Relaxed structures: CaZrTa2O8

In CaZrTa2O8, one Ta atom in 4 (site 2 of 2) was replaced by Nb, Mo or W. All runs used one cell of 24 atoms, in which the atoms and the lattice relaxed.

Nb substituting for Ta (site 2 of 2) in CaZrTa2O8 (C2), 1 in 4, relaxed in PBEsol (VASP):
24
Lattice="0.1701 -5.3572 3.7889 0.1701 5.3572 3.7889 -6.8388 0 0.0203" pbc="T T T"
O -0.174 2.231 1.633
O -6.648 -0.283 1.783
Ta -1.625 1.083 1.9
Zr -5.044 1.43 1.91
O -3.44 -0.283 2.037
O -3.075 2.231 2.166
O -1.906 -2.33 3.364
O -5.318 3.023 3.386
O -4.948 -4.975 3.718
O -1.518 0.386 3.719
Ca 0.166 -1.409 3.792
Ta -3.25 -1.088 3.807
Ca -3.246 3.949 3.796
Ta -6.668 4.269 3.801
O -1.561 -4.971 3.869
O -4.97 0.382 3.89
O -4.6 -2.334 4.222
O -1.173 3.027 4.224
O -3.425 2.218 5.424
O -3.034 -0.289 5.565
Nb -4.874 1.108 5.699
Zr -1.455 1.411 5.688
O 0.124 -0.289 5.812
O -6.323 2.218 5.973

Mo substituting for Ta (site 2 of 2) in CaZrTa2O8 (C2), 1 in 4, spin-polarized, relaxed in PBEsol (VASP):
24
Lattice="0.1692 -5.3516 3.7941 0.1692 5.3516 3.7941 -6.8259 0 0.0212" pbc="T T T"
O -0.183 2.24 1.627
O -6.611 -0.269 1.781
Ta -1.622 1.083 1.902
Zr -5.035 1.459 1.913
O -3.459 -0.269 2.045
O -3.061 2.24 2.178
O -1.92 -2.332 3.344
O -5.314 3.027 3.372
O -4.959 -4.971 3.697
O -1.514 0.376 3.712
Ca 0.168 -1.41 3.787
Ta -3.243 -1.074 3.82
Ca -3.242 3.942 3.812
Ta 0.169 4.278 3.778
O -1.561 -4.976 3.887
O -4.941 0.381 3.923
O -4.586 -2.324 4.248
O -1.154 3.02 4.255
O -3.443 2.191 5.391
O -2.998 -0.282 5.58
Mo -4.866 1.067 5.707
Zr -1.453 1.399 5.696
O 0.093 -0.282 5.813
O -6.288 2.191 6.023

W substituting for Ta (site 2 of 2) in CaZrTa2O8 (C2), 1 in 4, spin-polarized, relaxed in PBEsol (VASP):
24
Lattice="0.1733 -5.3611 3.7982 0.1733 5.3611 3.7982 -6.8239 0 0.0138" pbc="T T T"
O -0.18 2.241 1.628
O -6.621 -0.272 1.775
Ta -1.619 1.08 1.903
Zr -5.031 1.467 1.909
O -3.442 -0.272 2.044
O -3.058 2.241 2.177
O -1.904 -2.335 3.358
O -5.31 3.046 3.364
O -4.933 -4.963 3.717
O -1.509 0.376 3.718
Ca -6.646 -1.42 3.798
Ta -3.23 -1.083 3.809
Ca -3.243 3.941 3.819
Ta 0.165 4.278 3.794
O -1.557 -4.986 3.885
O -4.956 0.398 3.9
O -1.162 3.026 4.245
O -4.579 -2.315 4.253
O -3.431 2.198 5.418
O -3.014 -0.277 5.577
W -4.858 1.023 5.708
Zr -1.446 1.409 5.701
O 0.122 -0.277 5.824
O -6.285 2.198 5.998
